Hexagonal RbSnBi from first principles

The starting structure is a calculated one from the Alexandria database (agm002235152).

How was it computed?
The geometry is from r2SCAN (VASP, 500 eV cutoff) under symmetry constraints. Values from PBEsol (VASP), the machine-learned potential SevenNet-0 and r2SCAN+D3(BJ) (VASP) follow a separate relaxation.

Computing times, on virtual CPUs of a shared Intel Xeon server
Method | k-points | One run
r2SCAN (VASP) | 7×7×2 | not given
r2SCAN (GPAW) | 7×7×2 | 3.4 min on 2 CPUs
PBEsol (VASP) | 7×7×2 | not given
r2SCAN+D3(BJ) (VASP) | 7×7×2 | not given
SevenNet-0 | n/a | under 1 s on 1 CPU
One run is the wall time to compute the 6-atom cell from scratch, at fixed geometry with those k-points, plus any analysis of its bands, orbitals and charges, which differs between methods.

Where are the atoms?
data_RbSnBi
_symmetry_space_group_name_H-M 'P63mc'
_symmetry_Int_Tables_number 186
_cell_length_a 4.568
_cell_length_b 4.568
_cell_length_c 13.668
_cell_angle_alpha 90
_cell_angle_beta 90
_cell_angle_gamma 120
loop_
_atom_site_label
_atom_site_fract_x
_atom_site_fract_y
_atom_site_fract_z
Rb1 0.6667 0.3333 0.4998
Sn1 0 0 0.199
Bi1 0.3333 0.6667 0.305

What does the calculation predict?
Property | r2SCAN | PBEsol | SevenNet-0 | r2SCAN+D3(BJ)
Formation energy (eV/atom) | −0.353 | −0.270 | −0.313 | −0.346
Volume per atom (Å³) | 41.17 | 39.83 | 43.43 | 40.29
Bulk modulus (GPa) | 21 | 21 | 11 | n/a
Shear modulus (GPa) | 12 | 12 | 6 | n/a
Debye temperature from elasticity (K) | 143 | 138 | 102 | n/a
Highest TO phonon at Γ (cm⁻¹) | n/a | 148 | 115 | n/a

What is known of its stability?
At 0 K, PBEsol finds no imaginary vibration at the zone centre.